Computed properties of TaPtPd2Si4 (Pm)

TaPtPd2Si4 was modelled from TiPtPd2Si4 (Pm; itself made from PtSi by substitution) by replacing Ti by Ta.

Structure relaxed by PBE in the program VASP. Relaxed separately: the machine-learned potential MACE-MPA-0.

Computing times, on virtual CPUs of a shared server
Method | k-points | One run
PBE (VASP) | 6×11×5 | 2.9 min on 1 CPU
r2SCAN (VASP) | 6×11×5 | 3.5 min on 2 CPUs
MACE-MPA-0 | n/a | under 1 s on 1 CPU
One run is the wall time to compute the 8-atom cell from scratch, at fixed geometry with those k-points, plus any analysis of its bands, orbitals and charges, which differs between methods.

The density of states is a broadened average over interpolated bands, and can be 20% or more from the value at the Fermi level itself.

The crystal is monoclinic, Pm (No. 6), with a = 5.902 Å, b = 3.149 Å, c = 6.617 Å, β = 90.3°. Its sites are Si 1a (0.686, 0, 0.046), 1b (0.322, 1/2, 0.941), 1a (0.176, 0, 0.449), 1b (0.820, 1/2, 0.564); Ta 1b (0.494, 1/2, 0.308); Pd 1a (0.502, 0, 0.695), 1b (0.999, 1/2, 0.198); Pt 1a (0.002, 0, 0.800).

Property | PBE | MACE-MPA-0
Formation energy (eV/atom) | −0.440 | −0.475
Volume per atom (Å³) | 15.37 | 15.25
Bulk modulus (GPa) | n/a | 154
Density of states at E_F (states/eV per atom) | 0.45 | n/a

It has no band gap in PBE.

At 0 K, MACE-MPA-0 finds no imaginary vibration in a supercell of 16 atoms.